Relaxed structures: In3P2As

In In3P2As, one In atom in 12 (next to 3 As and 1 P) was replaced by Zn or Cd. All runs used one cell of 24 atoms, in which the atoms and the lattice relaxed.

Zn substituting for In (next to 3 As and 1 P) in In3P2As (P3m1), 1 in 12, relaxed in PBE (GPAW) (doubtful):
{"group": "P3m1", "cell": {"a": 8.434, "c": 10.399}, "sites": [["As", "1c", "2/3", "1/3", 0.4188], ["As", "3d", 0.157, 0.314, 0.4139], ["In", "1b", "1/3", "2/3", 0.9981], ["In", "1c", "2/3", "1/3", 0.675], ["In", "3d", 0.0058, 0.5029, 0.3281], ["In", "3d", 0.1661, 0.3322, 0.6689], ["In", "3d", 0.3284, 0.1642, 0.0024], ["P", "1a", 0, 0, 0.0919], ["P", "1b", "1/3", "2/3", 0.7499], ["P", "3d", 0, 0.5, 0.0811], ["P", "3d", 0.3322, 0.1661, 0.7546], ["Zn", "1a", 0, 0, 0.3194]]}

Cd substituting for In (next to 3 As and 1 P) in In3P2As (P3m1), 1 in 12, spin-polarized, relaxed in PBE (GPAW) (doubtful):
{"group": "P3m1", "cell": {"a": 8.479, "c": 10.479}, "sites": [["As", "1c", "2/3", "1/3", 0.4168], ["As", "3d", 0.1645, 0.3289, 0.4199], ["Cd", "1a", 0, 0, 0.3178], ["In", "1b", "1/3", "2/3", 0.0021], ["In", "1c", "2/3", "1/3", 0.6713], ["In", "3d", 0.0036, 0.5018, 0.3273], ["In", "3d", 0.1673, 0.3346, 0.6731], ["In", "3d", 0.332, 0.166, 0.9989], ["P", "1a", 0, 0, 0.0766], ["P", "1b", "1/3", "2/3", 0.7561], ["P", "3d", 0.3343, 0.1672, 0.7525], ["P", "3d", 0.5004, 0.0007, 0.0814]]}
